Relaxed structures: CdHgAsCl

Hydrostatic pressure was applied to CdHgAsCl. The atoms and the lattice relaxed at each pressure.

CdHgAsCl (P3m1), at 0.5 GPa, relaxed in PBE (VASP):
{"group": "P3m1", "cell": {"a": 4.521, "c": 7.043}, "sites": [["As", "1b", "1/3", "2/3", 0.4047], ["Cd", "1c", "2/3", "1/3", 0.4499], ["Cl", "1c", "2/3", "1/3", 0.85], ["Hg", "1b", "1/3", "2/3", 0.0454]]}

CdHgAsCl (P3m1), at 1 GPa, relaxed in PBE (VASP):
{"group": "P3m1", "cell": {"a": 4.502, "c": 6.993}, "sites": [["As", "1b", "1/3", "2/3", 0.4058], ["Cd", "1c", "2/3", "1/3", 0.4494], ["Cl", "1c", "2/3", "1/3", 0.8503], ["Hg", "1b", "1/3", "2/3", 0.0445]]}

CdHgAsCl (P3m1), at 1.5 GPa, relaxed in PBE (VASP):
{"group": "P3m1", "cell": {"a": 4.484, "c": 6.943}, "sites": [["As", "1b", "1/3", "2/3", 0.407], ["Cd", "1c", "2/3", "1/3", 0.4487], ["Cl", "1c", "2/3", "1/3", 0.8507], ["Hg", "1b", "1/3", "2/3", 0.0436]]}
